Crystal record: TiNb3Co8Al4 (Pm-3m)

TiNb3Co8Al4 was built from TiCo2Al (Fm-3m) by replacing 75% of the Ti by Nb in an ordered pattern.

Method
We optimised the atoms and lattice with plane-wave PBEsol in VASP, keeping the symmetry. For comparison we relaxed it with the machine-learned potential MACE-MPA-0.

Computing times, on virtual CPUs of a shared Intel Xeon server
Method | k-points | One run
PBEsol (VASP) | 6×6×6 | not given
rSCAN (VASP) | 6×6×6 | not given
MACE-MPA-0 | n/a | under 1 s on 1 CPU
PBEsol+DMFT (w2dynamics) | 8×8×8 | 15 min on 16 CPUs
One run is the wall time to compute the 16-atom cell from scratch, at fixed geometry with those k-points, plus any analysis of its bands, orbitals and charges, which differs between methods. DMFT's k-points and times are for primitive cells, which can have fewer atoms, and one run covers its bands and all the iterations of its loop.

The orbital moments come from the runs for the magnetic anisotropy, which add spin-orbit coupling to each method's collinear density on a finer k-mesh than the one listed (in the first method, 8×8×8), with the spins along a cube axis. The element is Co. Such a moment is a mean over its atoms, is positive along an atom's spin, and counts only what lies near the atom, in a way that differs between programs. In tests, PBEsol's were about right for Ni, but 25 to 40% below the measured ones for Fe and Co. Bulk TiNb3Co8Al4 was computed with parallel spins. At its relaxed geometry under PBEsol, one antiparallel start ends about 60 meV per magnetic atom higher, and no other order was tried.

Structure
The crystal is cubic (Pm-3m). Its primitive cell in POSCAR format:
TiNb3Co8Al4
1.0
0 0 5.8601
5.8601 0 0
0 5.8601 0
Al Nb Ti Co
4 3 1 8
Direct
0.5 0.5 0.5
0.5 0 0
0 0.5 0
0 0 0.5
0 0 0
0 0.5 0.5
0.5 0 0.5
0.5 0.5 0
0.2513 0.2513 0.2487
0.2513 0.7487 0.7513
0.7487 0.2513 0.7513
0.7487 0.7487 0.2487
0.7487 0.7487 0.7513
0.7487 0.2513 0.2487
0.2513 0.7487 0.2487
0.2513 0.2513 0.7513

Properties
Property | Method and value
Formation energy (eV/atom) | PBEsol gives −0.490, MACE-MPA-0 gives −0.464
Spin moment per atom (μB) | PBEsol gives 0.44
Volume per atom (Å³) | PBEsol gives 12.58, MACE-MPA-0 gives 12.85
Orbital moment of the most magnetic element (μB) | PBEsol gives 0.029

It has no band gap in PBEsol, and the states at the Fermi level are mainly Co d. Dynamical mean-field theory (PBEsol+DMFT in w2dynamics; U = 7.3 eV and J = 0.88 eV on Co d; U = 3 eV and J = 0.48 eV on Nb d; U = 3.7 eV and J = 0.57 eV on Ti d) describes the paramagnet at 600 K. Such results depend on U and J. The paramagnet is a metal whose quasiparticles are damped, so its mass enhancement is rough. It has a mass enhancement of 2.0 and no large unscreened d moment.

Stability
At 0 K, MACE-MPA-0 finds no imaginary vibration at the zone centre. Its PBEsol energy of mixing from TiCo2Al and NbCo2Al in the Fm-3m structure is +4 meV/atom.